Relaxed structures: ZnO

In ZnO, one Zn atom in 18 was replaced by Mo, Pd or Pt. All runs used one cell of 36 atoms, in which the atoms and the lattice relaxed.

Mo substituting for Zn in ZnO (P63mc), 1 in 18, spin-polarized, relaxed in r2SCAN:
{"group": "R3m", "cell": {"a": 9.82, "c": 15.707}, "sites": [["Mo", "3a", 0, 0, 0.8672], ["O", "3a", 0, 0, 0.0011], ["O", "3a", 0, 0, 0.3475], ["O", "3a", 0, 0, 0.7271], ["O", "9b", 0.2204, 0.4409, 0.5199], ["O", "9b", 0.2209, 0.1105, 0.5164], ["O", "9b", 0.2219, 0.1109, 0.1792], ["O", "18c", 0.0005, 0.3358, 0.6823], ["Zn", "3a", 0, 0, 0.2212], ["Zn", "3a", 0, 0, 0.553], ["Zn", "9b", 0.2173, 0.4345, 0.3841], ["Zn", "9b", 0.2195, 0.1098, 0.0524], ["Zn", "9b", 0.2201, 0.11, 0.3891], ["Zn", "18c", 0.0048, 0.328, 0.2233]]}

Mo substituting for Zn in ZnO (P63mc), 1 in 18, spin-polarized, relaxed in PBEsol:
{"group": "R3m", "cell": {"a": 9.802, "c": 15.696}, "sites": [["Mo", "3a", 0, 0, 0.8665], ["O", "3a", 0, 0, 0.3478], ["O", "3a", 0, 0, 0.727], ["O", "3a", 0, 0, 0.9994], ["O", "9b", 0.2207, 0.1104, 0.517], ["O", "9b", 0.2208, 0.4416, 0.5196], ["O", "9b", 0.2216, 0.1108, 0.1788], ["O", "18c", 0.0007, 0.3362, 0.6823], ["Zn", "3a", 0, 0, 0.2216], ["Zn", "3a", 0, 0, 0.5537], ["Zn", "9b", 0.2171, 0.4341, 0.3838], ["Zn", "9b", 0.2187, 0.1093, 0.0521], ["Zn", "9b", 0.22, 0.11, 0.3896], ["Zn", "18c", 0.0042, 0.3274, 0.2235]]}

Mo substituting for Zn in ZnO (P63mc), 1 in 18, spin-polarized, relaxed in r2SCAN+rVV10:
{"group": "R3m", "cell": {"a": 9.815, "c": 15.509}, "sites": [["Mo", "3a", 0, 0, 0.8644], ["O", "3a", 0, 0, 0.349], ["O", "3a", 0, 0, 0.7146], ["O", "3a", 0, 0, 0.9976], ["O", "9b", 0.218, 0.109, 0.5203], ["O", "9b", 0.2204, 0.4407, 0.5179], ["O", "9b", 0.221, 0.1105, 0.179], ["O", "18c", 0.0009, 0.3377, 0.683], ["Zn", "3a", 0, 0, 0.2219], ["Zn", "3a", 0, 0, 0.5629], ["Zn", "9b", 0.2157, 0.4315, 0.383], ["Zn", "9b", 0.2184, 0.1092, 0.0513], ["Zn", "9b", 0.2188, 0.1094, 0.3915], ["Zn", "18c", 0.0038, 0.3271, 0.2228]]}

Pd substituting for Zn in ZnO (P63mc), 1 in 18, spin-polarized, relaxed in r2SCAN:
{"group": "R3m", "cell": {"a": 9.768, "c": 15.646}, "sites": [["O", "3a", 0, 0, 0.0217], ["O", "3a", 0, 0, 0.3492], ["O", "3a", 0, 0, 0.6838], ["O", "9b", 0.211, 0.422, 0.5119], ["O", "9b", 0.2216, 0.1108, 0.5162], ["O", "9b", 0.2218, 0.1109, 0.1826], ["O", "18c", 0.0004, 0.3348, 0.6821], ["Pd", "3a", 0, 0, 0.8857], ["Zn", "3a", 0, 0, 0.2222], ["Zn", "3a", 0, 0, 0.5555], ["Zn", "9b", 0.221, 0.442, 0.3869], ["Zn", "9b", 0.2212, 0.4423, 0.7224], ["Zn", "9b", 0.2218, 0.1109, 0.3897], ["Zn", "18c", 0.0015, 0.3365, 0.8891]]}

Pd substituting for Zn in ZnO (P63mc), 1 in 18, spin-polarized, relaxed in PBEsol:
{"group": "R3m", "cell": {"a": 9.74, "c": 15.681}, "sites": [["O", "3a", 0, 0, 0.0218], ["O", "3a", 0, 0, 0.3489], ["O", "3a", 0, 0, 0.6825], ["O", "9b", 0.2124, 0.4248, 0.5119], ["O", "9b", 0.222, 0.111, 0.1824], ["O", "9b", 0.222, 0.111, 0.5158], ["O", "18c", 0.0004, 0.3345, 0.6818], ["Pd", "3a", 0, 0, 0.8875], ["Zn", "3a", 0, 0, 0.2225], ["Zn", "3a", 0, 0, 0.5551], ["Zn", "9b", 0.2209, 0.4418, 0.7228], ["Zn", "9b", 0.2215, 0.4429, 0.387], ["Zn", "9b", 0.2219, 0.1109, 0.3896], ["Zn", "18c", 0.0013, 0.332, 0.2227]]}

Pd substituting for Zn in ZnO (P63mc), 1 in 18, spin-polarized, relaxed in r2SCAN+rVV10:
{"group": "R3m", "cell": {"a": 9.739, "c": 15.594}, "sites": [["O", "3a", 0, 0, 0.0213], ["O", "3a", 0, 0, 0.3492], ["O", "3a", 0, 0, 0.6839], ["O", "9b", 0.2108, 0.4217, 0.5119], ["O", "9b", 0.2216, 0.1108, 0.5164], ["O", "9b", 0.2217, 0.1109, 0.1824], ["O", "18c", 0.0004, 0.3348, 0.6821], ["Pd", "3a", 0, 0, 0.8851], ["Zn", "3a", 0, 0, 0.2222], ["Zn", "3a", 0, 0, 0.5557], ["Zn", "9b", 0.221, 0.442, 0.3869], ["Zn", "9b", 0.2212, 0.4425, 0.7222], ["Zn", "9b", 0.2217, 0.1109, 0.3898], ["Zn", "18c", 0.0015, 0.3316, 0.2225]]}

Pt substituting for Zn in ZnO (P63mc), 1 in 18, spin-polarized, relaxed in r2SCAN:
{"group": "R3m", "cell": {"a": 9.672, "c": 15.915}, "sites": [["O", "3a", 0, 0, 0.0436], ["O", "3a", 0, 0, 0.3473], ["O", "3a", 0, 0, 0.6739], ["O", "9b", 0.2206, 0.4412, 0.8518], ["O", "9b", 0.221, 0.4421, 0.1789], ["O", "9b", 0.2221, 0.4442, 0.5071], ["O", "18c", 0.0016, 0.3335, 0.6796], ["Pt", "3a", 0, 0, 0.9156], ["Zn", "3a", 0, 0, 0.2214], ["Zn", "3a", 0, 0, 0.5496], ["Zn", "9b", 0.216, 0.432, 0.7286], ["Zn", "9b", 0.2188, 0.1094, 0.7178], ["Zn", "9b", 0.2217, 0.4434, 0.0538], ["Zn", "18c", 0.0045, 0.3348, 0.5552]]}

Pt substituting for Zn in ZnO (P63mc), 1 in 18, spin-polarized, relaxed in PBEsol:
{"group": "R3m", "cell": {"a": 9.652, "c": 15.91}, "sites": [["O", "3a", 0, 0, 0.0432], ["O", "3a", 0, 0, 0.3471], ["O", "3a", 0, 0, 0.6737], ["O", "9b", 0.2201, 0.1101, 0.8408], ["O", "9b", 0.2208, 0.4416, 0.851], ["O", "9b", 0.2208, 0.4417, 0.179], ["O", "18c", 0.0003, 0.3344, 0.3461], ["Pt", "3a", 0, 0, 0.9172], ["Zn", "3a", 0, 0, 0.2215], ["Zn", "3a", 0, 0, 0.5497], ["Zn", "9b", 0.2156, 0.4312, 0.7279], ["Zn", "9b", 0.2184, 0.1092, 0.7181], ["Zn", "9b", 0.2218, 0.4436, 0.0542], ["Zn", "18c", 0.0051, 0.3358, 0.5553]]}

Pt substituting for Zn in ZnO (P63mc), 1 in 18, spin-polarized, relaxed in r2SCAN+rVV10:
{"group": "R3m", "cell": {"a": 9.636, "c": 15.875}, "sites": [["O", "3a", 0, 0, 0.0443], ["O", "3a", 0, 0, 0.3473], ["O", "3a", 0, 0, 0.6734], ["O", "9b", 0.2205, 0.4411, 0.852], ["O", "9b", 0.2209, 0.4418, 0.1787], ["O", "9b", 0.2214, 0.1107, 0.8403], ["O", "18c", 0.0016, 0.3334, 0.6795], ["Pt", "3a", 0, 0, 0.9165], ["Zn", "3a", 0, 0, 0.2215], ["Zn", "3a", 0, 0, 0.5492], ["Zn", "9b", 0.2158, 0.4317, 0.7289], ["Zn", "9b", 0.2185, 0.1092, 0.7177], ["Zn", "9b", 0.2216, 0.4433, 0.0537], ["Zn", "18c", 0.0049, 0.3349, 0.5552]]}
